Relaxed structures: NdVO4

In NdVO4, one V atom in 6 was replaced by P or Ti. All runs used one cell of 36 atoms, in which the atoms and the lattice relaxed.

NdVO4 (I41/amd), spin-polarized, relaxed in PBEsol:
{"group": "I4_1/amd", "origin": 2, "cell": {"a": 7.28, "c": 6.369}, "sites": [["Nd", "4a", 0, 0.25, 0.875], ["O", "16h", 0, 0.069, 0.2036], ["V", "4b", 0, 0.25, 0.375]]}

P substituting for V in NdVO4 (I41/amd), 1 in 6, spin-polarized, relaxed in PBEsol:
{"group": "I-4m2", "cell": {"a": 7.261, "c": 18.984}, "sites": [["Nd", "2b", 0, 0, 0.5], ["Nd", "2d", 0, 0.5, 0.75], ["Nd", "4e", 0, 0, 0.1652], ["Nd", "4f", 0, 0.5, 0.0816], ["O", "8i", 0, 0.1686, 0.0508], ["O", "8i", 0, 0.1809, 0.7243], ["O", "8i", 0, 0.1819, 0.3905], ["O", "8i", 0, 0.3181, 0.5266], ["O", "8i", 0, 0.3193, 0.8587], ["O", "8i", 0, 0.3201, 0.1915], ["P", "2a", 0, 0, 0], ["V", "2c", 0, 0.5, 0.25], ["V", "4e", 0, 0, 0.3332], ["V", "4f", 0, 0.5, 0.5838]]}
